Relaxed structures: NiMnSb

In NiMnSb, one Ni atom in 8 was replaced by Zn or Au. All runs used one cell of 24 atoms, in which the atoms and the lattice relaxed.

Zn substituting for Ni in NiMnSb (F-43m), 1 in 8, spin-polarized, relaxed in PBE (VASP):
{"group": "F-43m", "cell": {"a": 11.939}, "sites": [["Mn", "16e", 0.124, 0.124, 0.376], ["Mn", "16e", 0.1303, 0.1303, 0.8697], ["Ni", "4b", 0, 0, 0.5], ["Ni", "24g", 0.0011, 0.25, 0.75], ["Sb", "16e", 0.1241, 0.1241, 0.6241], ["Sb", "16e", 0.1297, 0.1297, 0.1297], ["Zn", "4a", 0, 0, 0]]}

Au substituting for Ni in NiMnSb (F-43m), 1 in 8, spin-polarized, relaxed in PBE (VASP):
{"group": "F-43m", "cell": {"a": 11.959}, "sites": [["Au", "4a", 0, 0, 0], ["Mn", "16e", 0.1237, 0.1237, 0.3763], ["Mn", "16e", 0.1304, 0.1304, 0.8696], ["Ni", "4b", 0, 0, 0.5], ["Ni", "24g", 0.0011, 0.25, 0.75], ["Sb", "16e", 0.1243, 0.1243, 0.6243], ["Sb", "16e", 0.132, 0.132, 0.132]]}
